Relaxed structures: CuO

One point defect at a time was put into CuO: O vacancy; Cu vacancy; O interstitial. The perfect cell has 32 atoms. Its lattice was held, and the atoms relaxed.

A neutral O vacancy in CuO (P42/mmc), 32-atom cell, relaxed in PBEsol (VASP):
{"group": "I-42m", "cell": {"a": 8.197, "c": 10.202}, "sites": [["Cu", "8i", 0.117, 0.117, 0.8868], ["Cu", "8i", 0.1256, 0.1256, 0.372], ["Cu", "16j", 0.1213, 0.3707, 0.1245], ["O", "2b", 0, 0, 0.5], ["O", "4c", 0, 0.5, 0], ["O", "4d", 0, 0.5, 0.25], ["O", "4e", 0, 0, 0.2407], ["O", "8i", 0.2453, 0.2453, 0.2463], ["O", "8i", 0.2484, 0.2484, 0.9982]]}

A neutral Cu vacancy in CuO (P42/mmc), 32-atom cell, relaxed in PBEsol (VASP):
{"group": "Fmmm", "cell": {"a": 10.202, "b": 11.593, "c": 11.593}, "sites": [["Cu", "4b", 0, 0, 0.5], ["Cu", "8c", 0, 0.25, 0.25], ["Cu", "8h", 0, 0.2482, 0], ["Cu", "8i", 0, 0, 0.2477], ["Cu", "32p", 0.2496, 0.1244, 0.3721], ["O", "16n", 0.123, 0, 0.3772], ["O", "16n", 0.1339, 0, 0.1393], ["O", "32p", 0.1254, 0.2493, 0.1246]]}

A neutral O interstitial in CuO (P42/mmc), 32-atom cell, relaxed in PBEsol (VASP):
{"group": "C2", "cell": {"a": 13.087, "b": 8.197, "c": 8.197, "beta": 128.78}, "sites": [["Cu", "4c", 0.1215, 0, 0.4981], ["Cu", "4c", 0.1215, 0.7495, 0.7454], ["Cu", "4c", 0.1216, 0.249, 0.2445], ["Cu", "4c", 0.1216, 0.5006, 0.9991], ["Cu", "4c", 0.1279, 0.7549, 0.2494], ["Cu", "4c", 0.128, 0.9956, 0.0061], ["Cu", "4c", 0.1406, 0.2466, 0.7876], ["Cu", "4c", 0.1406, 0.5038, 0.493], ["O", "2a", 0, 0.3745, 0], ["O", "2a", 0, 0.8755, 0], ["O", "2b", 0, 0.8745, 0.5], ["O", "4c", 0.0001, 0.3755, 0.5867], ["O", "4c", 0.0048, 0.635, 0.2452], ["O", "4c", 0.0048, 0.1149, 0.7634], ["O", "4c", 0.24, 0.1379, 0.5024], ["O", "4c", 0.24, 0.6121, 0.9786], ["O", "4c", 0.248, 0.3755, 0.748], ["O", "4c", 0.2499, 0.3745, 0.2499]]}
